Relaxed structures: Cu2MnSnSe4

Shear strain was applied to Cu2MnSnSe4 between [001] and [100]. The strain is the decrease of the right angle between them, in hundredths of a radian. Indices refer to the conventional cell of the ordered crystal (I-42m). On the tetragonal axes of the simpler crystal in which Mn and Sn aren't told apart, [001] is of the type <001> and [100] is of the type <110>. Only the atoms relaxed in the strained cells.

Cu2MnSnSe4 (I-42m), spin-polarized, relaxed in PBEsol (VASP):
{"group": "I-42m", "cell": {"a": 5.698, "c": 11.289}, "sites": [["Cu", "4d", 0, 0.5, 0.25], ["Mn", "2a", 0, 0, 0], ["Se", "8i", 0.2393, 0.2393, 0.8633], ["Sn", "2b", 0, 0, 0.5]]}

Cu2MnSnSe4 (I-42m), +1.8% shear strain between [001] and [100], spin-polarized, relaxed in PBEsol (VASP):
{"group": "C2", "cell": {"a": 12.554, "b": 5.698, "c": 5.699, "beta": 115.96}, "sites": [["Cu", "4c", 0.25, 0.0011, 0.7505], ["Mn", "2a", 0, 0.0035, 0], ["Se", "4c", 0.1364, 0.7588, 0.8979], ["Se", "4c", 0.137, 0.2374, 0.377], ["Sn", "2b", 0, 0.5018, 0.5]]}

Cu2MnSnSe4 (I-42m), +3.6% shear strain between [001] and [100], spin-polarized, relaxed in PBEsol (VASP):
{"group": "C2", "cell": {"a": 12.463, "b": 5.698, "c": 5.699, "beta": 115.13}, "sites": [["Cu", "4c", 0.2498, 0.0019, 0.751], ["Mn", "2a", 0, 0.0074, 0], ["Se", "4c", 0.136, 0.757, 0.8986], ["Se", "4c", 0.1373, 0.2355, 0.3781], ["Sn", "2b", 0, 0.5038, 0.5]]}

Cu2MnSnSe4 (I-42m), +5.4% shear strain between [001] and [100], spin-polarized, relaxed in PBEsol (VASP):
{"group": "C2", "cell": {"a": 12.372, "b": 5.698, "c": 5.7, "beta": 114.3}, "sites": [["Cu", "4c", 0.2497, 0.0028, 0.7513], ["Mn", "2a", 0, 0.011, 0], ["Se", "4c", 0.1356, 0.7551, 0.8993], ["Se", "4c", 0.1376, 0.2336, 0.379], ["Sn", "2b", 0, 0.5058, 0.5]]}
